Relaxed structures: SiS2

The amount of Ga in a sheet of SiS2 was varied, by putting it in place of one Si atom in cells of 72, 48 and 27 atoms. In each cell the atoms and the in-plane lattice relaxed.

A sheet of SiS2, relaxed in r2SCAN:
3
Lattice="3.2885 0 0 -1.6442 2.8479 0 0 0 15.6601" pbc="T T F"
S 1.644 0.949 6.519
Si 0 0 7.83
S 0 1.899 9.141

A sheet of SiS2, relaxed in PBEsol:
3
Lattice="3.2649 0 0 -1.6324 2.8275 0 0 0 15.6601" pbc="T T F"
S 1.632 0.942 6.509
Si 0 0 7.83
S 0 1.885 9.151

A sheet of SiS2, relaxed in HISS:
3
Lattice="3.2584 0 0 -1.6292 2.8219 0 0 0 15.6601" pbc="T T F"
S 1.629 0.941 6.54
Si 0 0 7.83
S 0 1.881 9.12

A sheet of SiS2, relaxed in HSE06:
3
Lattice="3.2735 0 0 -1.6367 2.8349 0 0 0 15.6601" pbc="T T F"
S 1.637 0.945 6.526
Si 0 0 7.83
S 0 1.89 9.134

Ga substituting for Si in a sheet of SiS2, 4.17% Ga, spin-polarized, relaxed in r2SCAN:
72
Lattice="-14.8068 -2.8556 0 4.9303 -14.2509 0 0 0 15.6601" pbc="T T F"
S -8.154 -16.092 6.47
S -4.916 -16.146 6.502
S -9.884 -13.296 6.523
S -6.575 -13.285 6.52
S -3.291 -13.302 6.524
S -0.014 -13.299 6.546
S 3.17 -13.234 6.511
S -11.52 -10.463 6.516
S -1.644 -10.455 6.531
S -8.232 -10.45 6.514
S -4.938 -10.448 6.52
S 1.634 -10.445 6.546
S -9.872 -7.608 6.501
S -6.589 -7.6 6.513
S -3.297 -7.606 6.52
S -0.002 -7.606 6.524
S -11.512 -4.758 6.473
S -8.223 -4.753 6.501
S -4.943 -4.753 6.514
S -1.659 -4.77 6.52
S 1.649 -4.776 6.502
S -0.017 -1.999 6.47
S -6.575 -1.899 6.516
S -3.304 -1.899 6.523
Si -8.23 -14.254 7.83
Si -4.944 -14.253 7.833
Si -1.658 -14.26 7.848
Si -9.871 -11.408 7.828
Si -6.58 -11.397 7.83
Si -3.294 -11.403 7.833
Si -11.52 -8.565 7.813
Si -8.229 -8.554 7.827
Si -4.938 -8.553 7.83
Si -1.648 -8.552 7.833
Si 1.644 -8.541 7.848
Si -13.174 -5.709 7.778
Si -9.876 -5.703 7.801
Si -6.582 -5.703 7.827
Si -3.296 -5.709 7.83
Si -0.005 -5.698 7.833
Si -4.932 -2.854 7.828
Si -1.647 -2.852 7.83
Si -11.519 -2.843 7.778
Si -8.219 -2.847 7.813
Ga 0 0 7.83
Si 1.643 -14.264 7.882
Si -0.001 -11.404 7.86
Si 3.298 -11.397 7.882
S -6.572 -15.208 9.137
S -3.301 -15.208 9.144
S -4.934 -12.354 9.146
S -8.217 -12.337 9.14
S -9.874 -9.501 9.136
S -6.579 -9.5 9.14
S -3.288 -9.506 9.147
S -11.51 -6.662 9.114
S -8.232 -6.652 9.129
S -4.939 -6.659 9.14
S -1.645 -6.657 9.146
S 1.643 -6.644 9.144
S -13.046 -3.872 9.15
S -9.863 -3.807 9.114
S -6.586 -3.805 9.136
S -3.301 -3.822 9.14
S 0.008 -3.811 9.137
S -9.859 -15.107 9.19
S -1.653 -12.353 9.159
S -11.525 -12.33 9.158
S 1.636 -12.349 9.187
S -0.005 -9.498 9.159
S -4.961 -0.96 9.158
S -1.723 -1.015 9.19

Ga substituting for Si in a sheet of SiS2, 4.17% Ga, spin-polarized, relaxed in PBEsol:
72
Lattice="-14.6971 -2.833 0 4.895 -14.1445 0 0 0 15.6601" pbc="T T F"
S -8.093 -15.966 6.457
S -4.879 -16.025 6.49
S -9.812 -13.195 6.514
S -6.528 -13.184 6.508
S -3.266 -13.203 6.51
S -0.011 -13.202 6.536
S 3.143 -13.133 6.503
S -11.433 -10.384 6.506
S -8.173 -10.37 6.507
S -4.902 -10.368 6.508
S -1.63 -10.377 6.516
S 1.626 -10.367 6.536
S -9.798 -7.55 6.494
S -6.543 -7.541 6.507
S -3.274 -7.548 6.508
S -0.001 -7.547 6.51
S -11.426 -4.722 6.462
S -8.162 -4.717 6.494
S -4.908 -4.715 6.507
S -1.648 -4.732 6.508
S 1.636 -4.74 6.49
S -0.022 -1.985 6.457
S -6.526 -1.884 6.506
S -3.281 -1.882 6.514
Si -1.645 -14.153 7.846
Si -8.167 -14.146 7.83
Si -4.907 -14.146 7.83
Si -9.798 -11.323 7.83
Si -6.53 -11.311 7.83
Si -3.269 -11.318 7.828
Si -11.435 -8.501 7.814
Si -8.168 -8.49 7.832
Si -4.901 -8.489 7.83
Si -1.634 -8.487 7.828
Si 1.633 -8.477 7.846
Si -13.077 -5.665 7.776
Si -9.804 -5.658 7.802
Si -6.533 -5.659 7.832
Si -3.272 -5.667 7.83
Si -0.004 -5.655 7.83
Si -11.434 -2.82 7.776
Si -8.157 -2.824 7.814
Si -4.895 -2.831 7.83
Si -1.635 -2.831 7.83
Ga 0 0 7.83
Si 1.632 -14.157 7.884
Si 0.002 -11.319 7.858
Si 3.275 -11.313 7.884
S -6.521 -15.095 9.147
S -11.428 -6.611 9.124
S -8.172 -6.6 9.144
S -9.791 -3.776 9.124
S 0.01 -3.783 9.147
S -3.276 -15.093 9.154
S -9.78 -14.992 9.203
S -4.894 -12.263 9.153
S -1.64 -12.261 9.166
S 1.624 -12.256 9.198
S -11.438 -12.237 9.17
S -8.154 -12.246 9.152
S -9.801 -9.43 9.15
S -6.528 -9.43 9.152
S -3.259 -9.437 9.153
S -0.004 -9.427 9.166
S -4.9 -6.609 9.152
S -1.629 -6.607 9.153
S 1.631 -6.594 9.154
S -12.945 -3.845 9.157
S -6.536 -3.774 9.15
S -3.274 -3.793 9.152
S -4.924 -0.953 9.17
S -1.709 -1.011 9.203

Ga substituting for Si in a sheet of SiS2, 4.17% Ga, spin-polarized, relaxed in HISS:
72
Lattice="-14.6875 -2.8318 0 4.8914 -14.1357 0 0 0 15.6601" pbc="T T F"
S -8.075 -15.968 6.5
S -9.798 -13.191 6.539
S -6.52 -13.18 6.544
S 3.151 -13.131 6.514
S -11.426 -10.377 6.537
S -8.159 -10.367 6.532
S -4.89 -10.366 6.545
S -9.79 -7.546 6.522
S -6.525 -7.544 6.53
S -3.264 -7.549 6.545
S -11.418 -4.719 6.511
S -8.156 -4.716 6.522
S -4.897 -4.718 6.532
S -1.642 -4.732 6.544
S 1.638 -4.736 6.533
S -0.005 -1.99 6.5
S -9.767 -1.882 6.533
S -6.523 -1.884 6.537
S -3.272 -1.886 6.539
S -3.265 -13.192 6.551
S -0.014 -13.191 6.56
S -1.632 -10.37 6.559
S 1.621 -10.36 6.56
S -0.004 -7.544 6.551
Si -8.161 -14.135 7.83
Si -4.902 -14.136 7.838
Si -1.645 -14.139 7.844
Si -9.791 -11.313 7.822
Si -6.526 -11.304 7.83
Si -3.266 -11.309 7.847
Si -11.422 -8.494 7.816
Si -8.161 -8.483 7.813
Si -4.898 -8.484 7.83
Si -1.635 -8.484 7.847
Si 1.626 -8.474 7.844
Si -13.06 -5.668 7.802
Si -9.794 -5.657 7.803
Si -6.53 -5.658 7.813
Si -3.27 -5.663 7.83
Si -0.005 -5.654 7.838
Si -11.417 -2.823 7.802
Si -8.152 -2.829 7.816
Si -4.894 -2.832 7.822
Si -1.635 -2.833 7.83
Ga 0 0 7.83
Si 1.621 -14.145 7.858
Si -0.002 -11.31 7.857
Si 3.264 -11.299 7.858
S -6.524 -15.081 9.121
S -3.273 -15.084 9.123
S -1.64 -12.252 9.138
S -8.154 -12.236 9.116
S -4.899 -12.249 9.128
S 1.622 -12.248 9.149
S -9.792 -9.424 9.109
S -6.532 -9.418 9.115
S -3.271 -9.423 9.131
S -0.006 -9.421 9.138
S 3.254 -9.399 9.127
S -11.417 -6.608 9.1
S -8.165 -6.598 9.101
S -4.906 -6.601 9.115
S -1.637 -6.6 9.128
S 1.63 -6.591 9.123
S -12.947 -3.837 9.146
S -9.782 -3.776 9.1
S -6.531 -3.776 9.109
S -3.277 -3.788 9.116
S 0.002 -3.777 9.121
S -4.921 -0.95 9.127
S -9.791 -14.977 9.16
S -1.721 -1 9.16

Ga substituting for Si in a sheet of SiS2, 4.17% Ga, spin-polarized, relaxed in HSE06:
72
Lattice="-14.745 -2.8425 0 4.9108 -14.1908 0 0 0 15.6601" pbc="T T F"
S -8.104 -16.028 6.483
S -9.836 -13.242 6.522
S -6.544 -13.231 6.53
S -3.279 -13.243 6.536
S -0.016 -13.243 6.545
S 3.163 -13.182 6.5
S -11.471 -10.416 6.521
S -8.191 -10.407 6.517
S -4.91 -10.407 6.53
S -1.638 -10.41 6.543
S 1.626 -10.398 6.545
S -9.828 -7.576 6.507
S -6.551 -7.574 6.515
S -3.276 -7.578 6.53
S -0.004 -7.572 6.536
S -1.648 -4.75 6.53
S 1.644 -4.755 6.519
S -11.462 -4.738 6.496
S -8.187 -4.734 6.507
S -4.917 -4.736 6.517
S -0.006 -2.001 6.483
S -9.805 -1.889 6.519
S -6.549 -1.891 6.521
S -3.285 -1.894 6.522
Si -8.194 -14.192 7.83
Si -4.922 -14.192 7.84
Si -1.651 -14.194 7.844
Si -9.829 -11.358 7.821
Si -3.279 -11.354 7.847
Si -6.552 -11.348 7.83
Si -11.467 -8.527 7.816
Si -8.193 -8.517 7.813
Si -4.917 -8.517 7.83
Si -1.641 -8.517 7.847
Si 1.633 -8.507 7.844
Si -13.111 -5.686 7.805
Si -9.832 -5.679 7.803
Si -6.555 -5.679 7.813
Si -3.282 -5.685 7.83
Si -0.005 -5.675 7.84
Si -11.465 -2.835 7.805
Si -8.184 -2.839 7.816
Si -4.912 -2.841 7.821
Si -1.64 -2.841 7.83
Ga 0 0 7.83
Si 1.631 -14.198 7.855
Si -0.002 -11.355 7.857
Si 3.277 -11.347 7.855
S -6.549 -15.139 9.138
S -3.286 -15.142 9.139
S -8.186 -12.283 9.13
S -4.918 -12.297 9.144
S -9.83 -9.461 9.124
S -6.558 -9.455 9.13
S -3.284 -9.46 9.145
S 3.267 -9.436 9.141
S -11.46 -6.636 9.115
S -8.196 -6.624 9.117
S -4.924 -6.627 9.13
S -1.644 -6.626 9.144
S 1.636 -6.617 9.139
S -9.818 -3.791 9.115
S -6.555 -3.79 9.124
S -3.29 -3.803 9.13
S 0.002 -3.792 9.138
S -4.94 -0.953 9.141
S -9.828 -15.032 9.177
S -1.647 -12.299 9.153
S 1.628 -12.295 9.164
S -0.006 -9.458 9.153
S -12.997 -3.852 9.16
S -1.73 -1.006 9.177

Ga substituting for Si in a sheet of SiS2, 6.25% Ga, spin-polarized, relaxed in r2SCAN:
48
Lattice="13.174 0 0 -6.587 11.4091 0 0 0 15.6601" pbc="T T F"
S 1.74 1.005 6.483
S 4.954 0.956 6.526
S 8.22 0.956 6.526
S 11.434 1.005 6.483
S 0 3.809 6.504
S 3.305 3.813 6.526
S 6.587 3.803 6.537
S 9.869 3.813 6.526
S 4.938 6.64 6.526
S 8.236 6.64 6.526
S -1.646 6.655 6.502
S 1.647 6.655 6.502
S 6.587 9.4 6.483
S -3.289 9.505 6.504
S 0 9.507 6.502
S 3.289 9.505 6.504
Ga 0 0 7.83
Si 3.29 0 7.83
Si 6.587 0 7.83
Si 9.884 0 7.83
Si -1.645 2.849 7.83
Si 1.645 2.849 7.83
Si -3.294 5.705 7.83
Si 0 5.704 7.807
Si 3.294 5.705 7.83
Si -4.942 8.56 7.83
Si -1.647 8.557 7.807
Si 1.647 8.557 7.807
Si 4.942 8.56 7.83
Si 4.94 2.852 7.853
Si 8.234 2.852 7.853
Si 6.587 5.705 7.853
S -1.649 4.769 9.134
S 1.649 4.769 9.134
S -3.282 7.596 9.134
S 0 7.606 9.123
S 3.282 7.596 9.134
S -1.633 10.453 9.134
S 1.633 10.453 9.134
S 3.298 1.904 9.156
S 6.587 1.902 9.158
S 9.876 1.904 9.156
S 0 2.009 9.177
S 4.941 4.754 9.158
S 8.234 4.754 9.158
S 6.587 7.6 9.156
S -4.847 10.404 9.177
S 4.847 10.404 9.177

Ga substituting for Si in a sheet of SiS2, 6.25% Ga, spin-polarized, relaxed in PBEsol:
48
Lattice="13.0723 0 0 -6.5361 11.3209 0 0 0 15.6601" pbc="T T F"
S 4.916 0.95 6.517
S 8.157 0.95 6.517
S 1.729 0.998 6.472
S 11.344 0.998 6.472
S 0 3.779 6.491
S 3.28 3.782 6.517
S 6.536 3.774 6.53
S 9.792 3.782 6.517
S -1.635 6.603 6.489
S 1.635 6.603 6.489
S 4.901 6.589 6.517
S 8.172 6.589 6.517
S 6.536 9.325 6.472
S -3.263 9.431 6.491
S 0 9.435 6.489
S 3.263 9.431 6.491
Ga 0 0 7.83
Si 3.263 0 7.83
Si 6.536 0 7.83
Si 9.81 0 7.83
Si -1.631 2.826 7.83
Si 1.631 2.826 7.83
Si -3.268 5.66 7.83
Si 0 5.659 7.802
Si 3.268 5.66 7.83
Si -4.905 8.495 7.83
Si -1.635 8.492 7.802
Si 1.635 8.492 7.802
Si 4.905 8.495 7.83
Si 4.901 2.829 7.858
Si 8.172 2.829 7.858
Si 6.536 5.662 7.858
S -1.636 4.732 9.143
S 1.636 4.732 9.143
S -3.256 7.539 9.143
S 0 7.547 9.13
S 3.256 7.539 9.143
S -1.62 10.371 9.143
S 1.62 10.371 9.143
S 3.273 1.89 9.169
S 6.536 1.886 9.171
S 9.8 1.89 9.169
S 0 1.996 9.188
S 4.901 4.718 9.171
S 8.171 4.718 9.171
S 6.536 7.542 9.169
S -4.808 10.323 9.188
S 4.808 10.323 9.188

Ga substituting for Si in a sheet of SiS2, 11.1% Ga, spin-polarized, relaxed in r2SCAN:
27
Lattice="9.8972 0 0 -4.9486 8.5712 0 0 0 15.6601" pbc="T T F"
S 1.741 1.005 6.484
S 4.949 0.958 6.531
S 8.157 1.005 6.484
S 0 3.812 6.5
S 3.304 3.807 6.531
S 6.593 3.807 6.531
S 4.949 6.561 6.484
S -1.647 6.665 6.5
S 1.647 6.665 6.5
Ga 0 0 7.83
Si 3.291 0 7.83
Si 6.606 0 7.83
Si -1.645 2.85 7.83
Si 1.645 2.85 7.83
Si -3.303 5.721 7.83
Si 0 5.714 7.796
Si 3.303 5.721 7.83
Si 4.949 2.857 7.864
S -1.645 4.765 9.129
S 1.645 4.765 9.129
S 0 7.613 9.129
S 3.301 1.906 9.16
S 6.596 1.906 9.16
S 0 2.01 9.176
S 4.949 4.759 9.16
S -3.208 7.566 9.176
S 3.208 7.566 9.176

Ga substituting for Si in a sheet of SiS2, 11.1% Ga, spin-polarized, relaxed in PBEsol:
27
Lattice="9.8242 0 0 -4.9121 8.508 0 0 0 15.6601" pbc="T T F"
S 1.729 0.999 6.474
S 4.912 0.951 6.522
S 8.095 0.999 6.474
S 0 3.784 6.491
S 3.28 3.778 6.522
S 6.544 3.778 6.522
S 4.912 6.511 6.474
S -1.635 6.616 6.491
S 1.635 6.616 6.491
Ga 0 0 7.83
Si 3.266 0 7.83
Si 6.558 0 7.83
Si -1.633 2.829 7.83
Si 1.633 2.829 7.83
Si -3.279 5.679 7.83
Si 0 5.672 7.796
Si 3.279 5.679 7.83
Si 4.912 2.836 7.864
S -1.632 4.73 9.138
S 1.632 4.73 9.138
S 0 7.557 9.138
S 3.277 1.892 9.169
S 6.547 1.892 9.169
S 0 1.997 9.186
S 4.912 4.724 9.169
S -3.183 7.509 9.186
S 3.183 7.509 9.186
